Relaxed structures from a DFT study of interstitial Zn in GeO2 (P3121)

They can include metastable forms and reference structures, such as a clean host or a free molecule. Learned potentials proposed many of the starting structures, and made any amorphous part.

A periodic cell (Ge24O48Zn, charge +2), relaxed in r2SCAN:
73
Lattice="-4.9875 -8.6387 0 -9.9751 0 0 0 0 -11.3487" pbc="T T T"
Ge -13.607 -6.322 -11.336
Ge -11.071 -1.974 -11.334
O -9.123 -4.657 -10.834
O -4.143 -4.731 -10.816
O -1.701 -0.4 -10.823
O -6.753 -0.431 -10.716
Zn -10.689 -7.429 -10.36
O -8.742 -7.335 -10.084
O -13.868 -7.399 -9.95
O -11.288 -3.085 -9.962
O -6.288 -3.057 -9.971
Ge -5.224 -4.361 -9.452
Ge -10.174 -4.332 -9.443
Ge -7.952 -0.128 -9.371
Ge -2.723 -0.049 -9.445
O -11.067 -5.852 -9.062
O -6.297 -5.682 -9.003
O -3.859 -1.3 -8.974
O -8.921 -1.471 -8.889
O -11.699 -8.26 -8.192
O -6.788 -8.253 -8.024
O -9.284 -4.048 -7.959
O -4.244 -3.952 -8.047
Ge -3.656 -2.366 -7.557
Ge -11.144 -6.738 -7.465
Ge -6.161 -6.679 -7.546
Ge -8.664 -2.483 -7.435
O -4.484 -6.918 -7.056
O -6.956 -2.615 -7.069
O -1.968 -2.551 -7.092
O -9.488 -7 -6.972
O -12.008 -5.908 -6.206
O -6.996 -5.945 -6.181
O -4.471 -1.652 -6.168
O -9.465 -1.708 -6.083
Ge -3.7 -6.173 -5.659
Ge -6.141 -1.884 -5.676
Ge -1.195 -1.868 -5.656
Ge -8.641 -6.212 -5.622
O -6.812 -0.301 -5.27
O -9.307 -4.642 -5.181
O -4.277 -4.583 -5.193
O -1.801 -0.281 -5.196
O -13.786 -7.229 -4.249
O -8.803 -7.217 -4.175
O -11.357 -2.913 -4.241
O -6.338 -2.896 -4.242
Ge -12.749 -8.586 -3.817
Ge -7.763 -8.583 -3.763
Ge -10.278 -4.213 -3.769
Ge -5.273 -4.217 -3.777
O -6.264 -5.612 -3.35
O -3.809 -1.276 -3.271
O -8.811 -1.246 -3.265
O -11.346 -5.516 -3.213
O -11.644 -8.254 -2.466
O -6.722 -8.241 -2.37
O -9.241 -3.899 -2.372
O -4.293 -3.889 -2.343
Ge -11.044 -6.69 -1.965
Ge -5.992 -6.693 -1.997
Ge -8.6 -2.329 -1.893
Ge -3.604 -2.337 -1.88
O -4.325 -6.938 -1.474
O -6.924 -2.582 -1.418
O -1.94 -2.63 -1.385
O -9.423 -6.942 -1.294
O -6.748 -5.968 -0.544
O -4.434 -1.627 -0.469
O -11.838 -6.331 -0.357
O -9.391 -1.7 -0.437
Ge -8.403 -6.14 -0.08
Ge -6.084 -1.996 -0.001

A periodic cell (Ge24O48Zn), relaxed in r2SCAN:
73
Lattice="-4.9875 -8.6387 0 -9.9751 0 0 0 0 -11.3487" pbc="T T T"
Ge -11.038 -1.984 -11.327
O -4.088 -4.706 -10.829
O -9.107 -4.632 -10.847
O -1.665 -0.401 -10.831
O -6.739 -0.428 -10.719
Zn -10.66 -7.433 -10.386
O -8.709 -7.32 -10.102
O -13.881 -7.394 -9.977
O -11.314 -3.106 -9.972
O -6.287 -3.072 -10.003
Ge -10.192 -4.367 -9.457
Ge -5.209 -4.369 -9.485
Ge -2.704 -0.041 -9.458
Ge -7.971 -0.138 -9.376
O -11.096 -5.897 -9.068
O -6.289 -5.689 -9.025
O -3.847 -1.301 -8.991
O -8.969 -1.5 -8.92
O -11.772 -8.33 -8.104
O -6.76 -8.267 -8.022
O -9.306 -4.086 -7.953
O -4.256 -3.958 -8.05
Ge -6.139 -6.68 -7.561
Ge -3.662 -2.368 -7.573
Ge -11.158 -6.787 -7.46
Ge -8.692 -2.502 -7.461
O -4.46 -6.903 -7.059
O -6.979 -2.636 -7.079
O -1.975 -2.553 -7.089
O -9.478 -7.028 -6.982
O -11.976 -5.892 -6.188
O -6.98 -5.93 -6.2
O -4.485 -1.639 -6.189
O -9.466 -1.697 -6.095
Ge -8.638 -6.193 -5.656
Ge -3.676 -6.145 -5.661
Ge -6.165 -1.859 -5.711
Ge -1.197 -1.845 -5.665
O -6.827 -0.277 -5.284
O -9.292 -4.613 -5.208
O -4.267 -4.551 -5.207
O -1.804 -0.256 -5.208
O -13.8 -7.21 -4.253
O -6.342 -2.862 -4.26
O -8.798 -7.183 -4.189
O -11.363 -2.894 -4.25
Ge -12.75 -8.563 -3.815
Ge -7.75 -8.539 -3.759
Ge -10.277 -4.204 -3.793
Ge -5.271 -4.181 -3.793
O -6.255 -5.582 -3.36
O -11.341 -5.516 -3.25
O -8.821 -1.223 -3.262
O -3.787 -1.245 -3.271
O -11.601 -8.256 -2.493
O -6.668 -8.214 -2.396
O -9.217 -3.896 -2.407
O -4.266 -3.867 -2.372
Ge -10.975 -6.688 -1.995
Ge -5.934 -6.663 -2.004
Ge -8.575 -2.329 -1.905
Ge -3.564 -2.322 -1.888
O -4.254 -6.919 -1.516
O -6.886 -2.582 -1.459
O -9.319 -6.918 -1.381
O -1.89 -2.616 -1.413
O -6.67 -5.936 -0.541
O -4.396 -1.626 -0.47
O -11.769 -6.305 -0.385
O -9.352 -1.707 -0.434
Ge -8.354 -6.112 -0.103
Ge -13.547 -6.309 -0.003
Ge -6.064 -1.985 -0.019

A periodic cell (Ge24O48Zn, charge +1, atomic moments summing to 0.7 μB), relaxed in r2SCAN:
73
Lattice="-4.9875 -8.6387 0 -9.9751 0 0 0 0 -11.3487" pbc="T T T"
Ge -13.596 -6.315 -11.339
Ge -11.067 -1.974 -11.329
O -4.139 -4.717 -10.822
O -9.116 -4.637 -10.834
O -1.695 -0.395 -10.823
O -6.765 -0.428 -10.723
Zn -10.693 -7.429 -10.359
O -8.739 -7.326 -10.077
O -13.891 -7.392 -9.955
O -11.304 -3.084 -9.959
O -6.294 -3.056 -9.97
Ge -5.226 -4.362 -9.458
Ge -10.183 -4.336 -9.443
Ge -7.97 -0.126 -9.369
Ge -2.724 -0.045 -9.445
O -11.085 -5.857 -9.057
O -6.305 -5.682 -9.002
O -3.857 -1.307 -8.976
O -8.947 -1.479 -8.891
O -11.719 -8.28 -8.167
O -6.784 -8.262 -8.016
O -4.248 -3.962 -8.043
O -9.294 -4.062 -7.948
Ge -3.657 -2.373 -7.56
Ge -11.148 -6.75 -7.46
Ge -6.157 -6.683 -7.547
Ge -8.673 -2.489 -7.438
O -4.478 -6.918 -7.055
O -6.963 -2.627 -7.066
O -1.969 -2.558 -7.087
O -9.484 -7.011 -6.97
O -11.998 -5.902 -6.19
O -6.988 -5.944 -6.177
O -4.472 -1.655 -6.168
O -9.464 -1.704 -6.078
Ge -3.694 -6.168 -5.656
Ge -6.146 -1.881 -5.681
Ge -1.196 -1.865 -5.655
Ge -8.64 -6.208 -5.627
O -6.819 -0.3 -5.271
O -9.302 -4.635 -5.182
O -4.279 -4.578 -5.192
O -1.806 -0.279 -5.195
O -13.797 -7.23 -4.248
O -8.806 -7.212 -4.175
O -11.364 -2.913 -4.241
O -6.343 -2.89 -4.242
Ge -12.755 -8.585 -3.813
Ge -7.766 -8.577 -3.758
Ge -10.284 -4.217 -3.772
Ge -5.279 -4.214 -3.777
O -6.27 -5.611 -3.351
O -3.81 -1.275 -3.27
O -8.818 -1.247 -3.263
O -11.351 -5.524 -3.226
O -11.634 -8.261 -2.472
O -6.709 -8.242 -2.375
O -9.238 -3.904 -2.379
O -4.289 -3.891 -2.348
Ge -11.026 -6.694 -1.968
Ge -5.982 -6.691 -1.992
Ge -8.595 -2.334 -1.892
Ge -3.599 -2.338 -1.878
O -4.307 -6.936 -1.489
O -6.915 -2.593 -1.427
O -1.929 -2.627 -1.393
O -9.391 -6.939 -1.32
O -6.726 -5.96 -0.537
O -4.427 -1.631 -0.465
O -11.822 -6.315 -0.363
O -9.385 -1.699 -0.436
Ge -8.395 -6.128 -0.079
Ge -6.086 -1.99 -0.001

A periodic cell (Ge24O48Zn, charge +2), relaxed in r2SCAN:
73
Lattice="-4.9875 -8.6387 0 -9.9751 0 0 0 0 -11.3487" pbc="T T T"
Ge -8.642 -6.322 -11.33
Ge -3.684 -6.253 -11.337
Ge -6.186 -1.945 -11.341
Ge -1.144 -1.671 -11.281
O -9.464 -4.774 -10.93
O -4.209 -4.646 -10.867
O -6.784 -0.351 -10.892
O -1.787 -0.168 -10.743
O -11.271 -3.082 -10.175
O -13.728 -7.254 -9.904
O -8.871 -7.244 -9.853
O -6.308 -2.989 -9.927
Ge -12.694 -8.598 -9.433
Ge -5.23 -4.296 -9.444
Ge -7.811 -8.54 -9.305
Ge -10.218 -4.27 -9.349
O -6.233 -5.665 -8.974
O -3.766 -1.336 -8.965
O -11.288 -5.562 -8.867
O -8.754 -1.29 -8.938
O -11.632 -8.249 -8.071
O -4.197 -3.957 -8.057
O -9.096 -3.913 -8.076
O -6.754 -8.223 -7.945
Ge -3.555 -2.399 -7.562
Ge -11.041 -6.69 -7.513
Ge -6.029 -6.667 -7.531
Ge -8.486 -2.336 -7.537
O -1.841 -2.588 -7.171
O -9.348 -6.878 -7.068
O -4.353 -6.949 -7.079
O -6.818 -2.624 -7.081
O -11.841 -6.051 -6.074
O -6.836 -5.967 -6.121
O -9.348 -1.726 -6.125
O -4.324 -1.717 -6.128
Ge -11.045 -1.951 -5.707
Ge -6.001 -1.969 -5.654
Ge -13.536 -6.285 -5.646
Ge -8.5 -6.258 -5.645
O -6.699 -0.41 -5.212
O -9.09 -4.687 -5.07
O -4.185 -4.719 -5.149
O -1.66 -0.392 -5.149
O -11.332 -3.078 -4.363
O -13.767 -7.367 -4.263
O -8.742 -7.337 -4.267
O -6.219 -2.997 -4.235
Ge -7.789 -0.118 -3.867
Ge -10.289 -4.382 -3.842
Ge -5.217 -4.367 -3.768
Ge -2.718 -0.038 -3.788
O -8.829 -1.456 -3.37
O -11.295 -5.709 -3.251
O -6.299 -5.666 -3.275
O -3.788 -1.358 -3.324
O -11.796 -8.452 -2.401
O -4.199 -3.99 -2.352
O -6.773 -8.312 -2.322
O -9.61 -3.87 -2.221
Ge -11.108 -6.922 -1.973
Ge -6.155 -6.725 -1.876
Ge -8.681 -2.357 -1.874
Ge -3.705 -2.368 -1.898
O -9.465 -7.038 -1.378
O -4.49 -6.984 -1.361
O -7.054 -2.719 -1.339
O -2.017 -2.548 -1.271
Zn -11.096 -4.276 -0.799
O -11.974 -6.02 -0.634
O -7.003 -5.995 -0.496
O -4.532 -1.659 -0.527
O -9.473 -1.545 -0.509

A periodic cell (Ge24O48Zn, charge +2), relaxed in r2SCAN:
73
Lattice="-4.9875 -8.6387 0 -9.9751 0 0 0 0 -11.3487" pbc="T T T"
Ge -6.096 -1.931 -11.338
O -6.738 -0.358 -10.861
O -9.243 -4.69 -10.846
O -4.188 -4.583 -10.808
O -1.689 -0.539 -10.813
O -13.74 -7.409 -10.113
O -8.748 -7.341 -9.988
O -11.38 -3.169 -9.899
O -6.311 -2.973 -9.932
Ge -10.229 -4.421 -9.404
Ge -5.262 -4.279 -9.408
Ge -7.623 -0.009 -9.377
Ge -2.757 -0.016 -9.421
O -11.241 -5.782 -8.952
O -6.223 -5.696 -9.015
O -3.775 -1.364 -8.983
O -8.779 -1.28 -8.986
O -6.641 -8.282 -8.107
O -11.658 -8.308 -7.963
O -9.231 -3.949 -8.042
O -4.253 -3.947 -8.01
Ge -6.055 -6.705 -7.566
Ge -8.613 -2.368 -7.576
Ge -11.03 -6.729 -7.468
Ge -3.608 -2.381 -7.531
O -4.367 -6.928 -7.106
O -6.925 -2.566 -7.123
O -1.927 -2.599 -7.077
O -9.343 -6.941 -7.046
O -6.862 -6 -6.168
O -9.407 -1.671 -6.167
O -4.444 -1.635 -6.17
O -11.878 -5.995 -6.116
Ge -3.594 -6.224 -5.675
Ge -6.128 -1.863 -5.711
Ge -1.105 -1.909 -5.675
Ge -8.526 -6.235 -5.64
O -9.17 -4.662 -5.182
O -4.232 -4.641 -5.234
O -6.755 -0.303 -5.183
O -1.73 -0.339 -5.182
O -11.268 -2.967 -4.273
O -6.328 -2.926 -4.307
O -8.737 -7.277 -4.228
O -13.793 -7.245 -4.243
Ge -5.296 -4.277 -3.885
Ge -12.756 -8.595 -3.785
Ge -10.236 -4.314 -3.82
Ge -2.732 0 -3.774
O -6.343 -5.617 -3.392
O -11.269 -5.655 -3.341
O -3.792 -1.327 -3.31
O -8.84 -1.253 -3.243
O -6.696 -8.242 -2.363
O -9.272 -3.951 -2.369
O -4.373 -3.986 -2.4
O -11.794 -8.238 -2.337
Ge -6.17 -6.606 -1.973
Ge -11.052 -6.696 -1.944
Ge -8.614 -2.395 -1.929
Ge -3.703 -2.428 -1.948
O -2.044 -2.799 -1.451
O -9.395 -6.95 -1.421
O -6.974 -2.609 -1.364
O -4.536 -6.967 -1.232
O -6.919 -6.008 -0.494
O -11.852 -5.92 -0.543
O -9.601 -1.733 -0.537
O -4.431 -1.71 -0.506
Zn -14.876 -8.492 0.001
Ge -8.6 -6.242 -0.016
Ge -3.511 -6.081 0
Ge -1.29 -2.23 0

A periodic cell (Ge24O48Zn), relaxed in r2SCAN:
73
Lattice="-4.9875 -8.6387 0 -9.9751 0 0 0 0 -11.3487" pbc="T T T"
Ge -3.552 -6.036 -11.332
Ge -6.127 -1.926 -11.218
O -4.708 -4.711 -10.885
O -6.83 -0.353 -10.867
O -1.689 -0.502 -10.754
O -8.671 -4.849 -10.551
O -11.081 -3.43 -10.368
O -8.924 -7.569 -10.161
O -13.803 -7.175 -9.939
O -6.413 -2.876 -9.759
Ge -12.855 -8.573 -9.494
Ge -2.846 -0.101 -9.465
Ge -9.93 -4.457 -9.417
Ge -5.5 -4.349 -9.382
O -11.111 -5.729 -9.071
O -3.839 -1.47 -8.993
O -8.931 -1.258 -8.968
O -6.556 -5.623 -8.786
O -11.831 -8.278 -8.067
O -6.885 -8.312 -8.033
O -4.353 -4.045 -8.045
O -9.438 -3.796 -7.886
Ge -11.163 -6.723 -7.614
Ge -6.246 -6.764 -7.487
Ge -3.742 -2.473 -7.539
Ge -8.785 -2.208 -7.478
O -9.498 -6.919 -7.051
O -4.558 -6.998 -7.04
O -7.144 -2.575 -6.965
O -2.067 -2.575 -7.009
O -12.022 -5.928 -6.288
O -4.568 -1.74 -6.173
O -9.648 -1.458 -6.133
O -7.01 -6.136 -6.018
Ge -3.694 -6.205 -5.722
Ge -8.714 -6.227 -5.637
Ge -6.219 -1.922 -5.62
Ge -1.352 -1.728 -5.623
O -4.369 -4.657 -5.216
O -9.17 -4.58 -5.207
O -6.753 -0.293 -5.219
O -2.121 -0.247 -5.096
O -9.045 -7.262 -4.189
O -13.731 -7.18 -4.249
O -6.361 -2.974 -4.196
O -11.325 -2.849 -4.238
Ge -10.215 -4.14 -3.856
Ge -12.665 -8.49 -3.777
Ge -5.333 -4.348 -3.762
Ge -7.85 -8.515 -3.466
O -11.101 -5.586 -3.36
O -8.662 -1.217 -3.286
O -6.324 -5.688 -3.207
O -3.791 -1.371 -3.225
O -6.344 -8.405 -2.522
O -11.498 -8.175 -2.494
Ge -10.256 -6.922 -2.488
O -4.253 -3.998 -2.396
O -9.231 -3.81 -2.415
Ge -5.951 -6.807 -1.855
Ge -8.476 -2.3 -1.922
O -8.73 -7.641 -1.84
Ge -3.714 -2.428 -1.836
O -4.29 -6.94 -1.361
O -2.012 -2.804 -1.316
O -6.856 -2.622 -1.336
O -10.254 -6.03 -0.883
Zn -11.676 -4.759 -0.55
O -6.893 -6.236 -0.48
O -9.373 -1.624 -0.548
O -4.436 -1.758 -0.376
Ge -8.615 -6.428 -0.148
Ge -11.001 -1.963 -0.043

A periodic cell (Ge54O108Zn, charge +2), relaxed in r2SCAN:
163
Lattice="7.4813 -4.3193 -11.3487 0 8.6387 -11.3487 7.4813 4.3193 11.3487" pbc="T T T"
O 8.013 2.564 -17.461
Ge 6.319 2.37 -16.995
O 5.725 3.953 -16.516
O 6.143 1.302 -15.603
O 3.679 5.659 -15.612
O 8.666 5.669 -15.628
Ge 9.705 4.326 -15.152
Ge 7.217 -0.009 -15.131
Ge 4.712 4.323 -15.115
O 8.676 2.989 -14.657
O 11.19 7.285 -14.666
O 6.169 7.34 -14.62
O 10.735 4.666 -13.76
O 8.217 0.36 -13.723
O 5.711 4.706 -13.704
Ge 8.866 1.93 -13.255
Ge 11.396 6.222 -13.269
Ge 6.37 6.264 -13.237
O 5.566 1.689 -12.756
O 8.042 6.011 -12.765
O 3.047 6.008 -12.745
O 10.572 6.91 -11.862
O 8.065 2.62 -11.84
O 5.529 6.982 -11.832
Ge 6.39 2.378 -11.358
Ge 8.905 6.667 -11.374
Ge 3.888 6.604 -11.336
O 8.268 8.248 -10.892
O 13.245 8.219 -10.854
O 8.333 -0.426 -10.812
O 5.742 3.937 -10.845
O 10.722 3.906 -10.845
O 3.243 8.193 -10.721
O 11.165 1.223 -9.989
O 6.22 1.3 -9.967
O 8.678 5.634 -9.963
O 8.597 -3.101 -9.949
O 3.682 5.598 -9.92
O 13.65 5.579 -9.934
Ge 7.253 -0.019 -9.451
Ge 9.704 4.293 -9.452
Ge 7.291 8.572 -9.478
Ge 12.215 8.595 -9.469
Ge 4.733 4.257 -9.435
Ge 2.046 8.495 -9.369
O 6.21 -1.359 -8.994
O 8.658 2.964 -8.968
O 6.146 7.339 -8.978
O 11.157 7.279 -8.983
O 3.688 2.935 -8.947
O 1.084 7.154 -8.892
O 3.295 9.013 -8.202
O 10.713 4.661 -8.053
O 8.224 9.005 -8.067
O 13.228 8.967 -8.068
O 8.263 0.34 -8.049
O 5.731 4.678 -8.043
Ge 6.357 -2.417 -7.587
Ge 8.855 1.926 -7.552
Ge 11.346 6.23 -7.573
Ge 6.35 6.252 -7.573
Ge 3.872 1.879 -7.54
Ge 1.32 6.094 -7.467
O 8.04 -2.654 -7.096
O 5.551 1.675 -7.052
O 10.538 1.7 -7.082
O 3.026 5.987 -7.068
O 8.028 6.044 -7.105
O 13.019 6 -7.071
O 5.521 10.265 -7.028
O 5.56 -1.719 -6.175
O 10.463 -1.609 -6.231
O 8.031 2.621 -6.152
O 10.532 6.947 -6.178
O 5.518 6.965 -6.189
O 3.056 2.589 -6.141
O 13.043 2.595 -6.144
Ge 3.885 -1.954 -5.685
Ge 8.8 -1.918 -5.682
Ge 1.379 2.365 -5.659
Ge 6.358 2.396 -5.658
Ge 11.359 2.383 -5.676
Ge 3.853 6.719 -5.684
Ge 8.859 6.717 -5.694
O 3.239 -0.386 -5.213
O 8.184 -0.347 -5.202
O 0.762 3.943 -5.177
O 5.708 3.962 -5.176
O 10.758 3.967 -5.204
O 3.203 8.299 -5.245
O 8.218 8.28 -5.199
O 11.164 1.311 -4.28
O 3.684 5.692 -4.255
O 8.672 5.656 -4.292
O 6.189 9.957 -4.25
O 1.206 1.311 -4.248
O 6.166 1.372 -4.22
Ge 2.239 -0.038 -3.804
Ge 7.211 0.024 -3.773
Ge 12.222 -0.012 -3.797
Ge 9.745 4.348 -3.811
Ge 4.731 4.369 -3.77
Ge 7.225 8.614 -3.779
O 8.729 2.98 -3.344
O 13.674 2.958 -3.314
O 6.183 7.281 -3.289
O 11.159 7.308 -3.282
O 8.675 11.614 -3.272
O 3.628 3.091 -3.213
O 3.31 0.343 -2.432
O 13.257 0.329 -2.404
O 8.263 0.372 -2.392
O 5.754 4.667 -2.361
O 10.734 4.681 -2.388
O 8.234 8.974 -2.372
Ge 3.907 1.914 -1.966
Ge 9.016 1.905 -1.986
Ge 13.878 1.901 -1.925
Ge 6.391 6.243 -1.875
Ge 11.371 6.245 -1.887
Ge 8.845 10.544 -1.882
O 0.613 1.681 -1.453
O 10.663 1.664 -1.444
O 3.053 5.969 -1.407
O 8.059 5.984 -1.394
O 5.579 10.286 -1.409
O 5.533 1.664 -1.305
O 8.215 2.635 -0.56
O 13.119 2.58 -0.481
O 5.551 6.903 -0.469
O 10.557 6.933 -0.478
O 8.058 11.227 -0.452
O 3.11 2.286 -0.365
Ge 6.565 2.473 -0.102
Ge 1.335 2.301 0.013
Ge 11.434 2.365 -0.006
Ge 3.869 6.671 -0.008
Ge 8.887 6.675 0.008
Ge 6.372 10.96 0.018
O 10.784 3.925 0.475
O 5.85 3.955 0.488
O 8.235 8.23 0.509
Zn 4.283 1.202 0.976
O 6.231 1.281 1.249
O 11.196 1.301 1.38
O 8.697 5.596 1.393
Ge 4.816 4.322 1.88
Ge 9.761 4.28 1.871
Ge 7.195 8.555 1.895
O 3.929 2.79 2.271
O 8.687 2.954 2.341
O 6.165 7.206 2.371
O 5.722 4.63 3.342
O 10.741 4.63 3.298
O 8.186 8.869 3.335
Ge 8.883 1.93 3.768
Ge 6.377 6.211 3.816
Ge 3.86 1.899 3.862
O 10.548 1.67 4.258
O 8.048 5.961 4.295
O 8.042 2.612 5.159
Ge 6.389 2.361 5.693
O 5.738 3.93 6.139

A periodic cell (Ge54O108Zn), relaxed in r2SCAN:
163
Lattice="7.4813 -4.3193 -11.3487 0 8.6387 -11.3487 7.4813 4.3193 11.3487" pbc="T T T"
O 8.024 2.603 -17.513
Ge 6.346 2.454 -17.011
O 5.773 4.039 -16.516
O 6.22 1.397 -15.6
O 3.722 5.706 -15.594
O 8.771 5.732 -15.564
Ge 7.308 0.096 -15.157
Ge 4.771 4.382 -15.097
Ge 9.817 4.394 -15.104
O 11.428 7.319 -14.725
O 8.761 3.104 -14.56
O 6.209 7.319 -14.569
O 8.321 0.434 -13.753
O 11.012 4.737 -13.848
Ge 12.258 5.985 -13.843
O 5.792 4.698 -13.699
Ge 8.94 1.989 -13.207
Ge 6.441 6.251 -13.162
O 5.627 1.692 -12.752
O 3.214 6.033 -12.766
O 8.101 6.004 -12.7
O 12.258 6.91 -12.247
Zn 10.822 8.18 -11.936
O 8.096 2.64 -11.801
O 5.607 6.923 -11.754
Ge 8.96 6.884 -11.382
Ge 6.417 2.403 -11.341
Ge 11.39 2.429 -11.274
Ge 3.932 6.689 -11.3
O 8.279 -0.362 -10.857
O 5.74 3.948 -10.851
O 7.921 8.288 -10.898
O 10.724 3.991 -10.827
O 3.256 8.246 -10.829
O 13.817 8.126 -10.556
O 13.591 5.423 -10.175
O 6.21 1.333 -9.951
O 8.709 5.788 -9.954
O 8.732 -2.965 -9.91
O 11.176 1.341 -9.899
O 3.678 5.611 -9.92
Ge 7.266 0.02 -9.461
Ge 9.677 4.417 -9.463
Ge 4.732 4.286 -9.438
Ge 12.56 8.49 -9.417
Ge 2.231 8.607 -9.44
Ge 7.097 8.625 -9.406
O 6.222 -1.323 -8.975
O 3.706 2.934 -8.961
O 8.643 3.067 -8.97
O 11.344 7.277 -9.017
O 1.18 7.294 -8.941
O 6.021 7.351 -8.846
O 8.255 0.414 -8.055
O 8.23 8.924 -8.061
O 5.748 4.649 -8.043
O 10.657 4.742 -8.02
O 3.238 8.994 -8.039
O 13.166 9.112 -7.902
Ge 8.848 2.005 -7.577
Ge 1.345 6.208 -7.567
Ge 6.393 -2.287 -7.501
Ge 3.891 1.906 -7.538
Ge 6.309 6.233 -7.511
Ge 11.273 6.313 -7.526
O 10.521 1.761 -7.079
O 8.055 -2.578 -7.023
O 5.564 1.678 -7.044
O 3.006 5.94 -7.047
O 7.982 6.046 -7.011
O 12.946 6.076 -7.015
O 10.573 -1.66 -6.172
O 13.041 2.657 -6.183
O 10.406 7.122 -6.219
O 5.532 -1.565 -6.144
O 3.069 2.606 -6.145
O 8.037 2.652 -6.145
O 5.489 6.857 -6.087
Ge 3.868 -1.891 -5.661
Ge 11.357 2.476 -5.708
Ge 3.805 6.67 -5.652
Ge 8.911 -1.884 -5.641
Ge 1.397 2.384 -5.644
Ge 6.369 2.4 -5.646
Ge 8.751 6.85 -5.632
O 3.196 -0.338 -5.181
O 8.242 -0.33 -5.169
O 0.806 3.988 -5.214
O 5.714 3.96 -5.165
O 10.737 4.037 -5.195
O 3.206 8.27 -5.23
O 7.978 8.34 -5.126
O 11.219 1.402 -4.298
O 6.2 1.348 -4.233
O 1.198 1.358 -4.217
O 3.635 5.643 -4.218
O 8.717 5.757 -4.231
O 6.037 9.976 -4.237
Ge 12.329 0.113 -3.876
Ge 7.228 0 -3.759
Ge 4.714 4.331 -3.755
Ge 9.746 4.415 -3.782
Ge 2.238 0.012 -3.737
Ge 7.196 8.711 -3.516
O 3.704 2.975 -3.266
O 8.733 3.06 -3.264
O 13.768 3.061 -3.334
O 11.263 7.307 -3.32
O 6.238 7.253 -3.228
O 8.693 11.635 -3.235
O 8.694 8.896 -2.581
O 3.289 0.364 -2.361
O 8.298 0.4 -2.404
O 13.274 0.477 -2.419
O 10.79 4.692 -2.38
O 5.734 4.657 -2.349
Ge 3.938 1.922 -1.869
Ge 8.851 1.978 -1.887
Ge 14.001 2.011 -1.949
Ge 11.444 6.265 -1.912
O 6.318 9.649 -1.857
Ge 9.014 10.491 -1.907
Ge 6.385 6.205 -1.82
O 0.671 1.717 -1.392
O 5.611 1.686 -1.36
O 8.065 5.919 -1.361
O 3.121 6.057 -1.352
O 10.528 1.563 -1.339
O 13.122 2.713 -0.574
O 10.603 6.89 -0.493
O 8.144 11.112 -0.507
O 3.143 2.621 -0.449
O 8.078 2.629 -0.446
O 5.596 6.91 -0.405
Ge 6.417 10.879 -0.156
Ge 1.47 2.395 0.037
Ge 11.503 2.365 -0.038
Ge 8.937 6.621 0.001
Ge 6.395 2.388 0.063
O 5.772 3.976 0.508
O 8.334 8.188 0.498
O 10.824 3.822 0.604
O 11.421 0.893 0.971
O 8.752 5.557 1.399
O 6.147 1.426 1.524
Ge 7.22 8.556 1.816
Ge 4.743 4.324 1.903
Ge 9.752 4.235 1.96
O 8.716 2.898 2.415
O 3.682 2.998 2.377
O 6.223 7.206 2.353
O 5.735 4.649 3.333
O 10.76 4.637 3.346
O 8.138 8.996 3.265
Ge 8.856 1.835 3.828
Ge 3.869 1.927 3.765
Ge 6.389 6.217 3.8
O 5.536 1.666 4.283
O 10.552 1.697 4.283
O 8.054 5.98 4.319
O 8.041 2.523 5.235
Ge 6.35 2.371 5.666
O 5.889 4.017 6.112
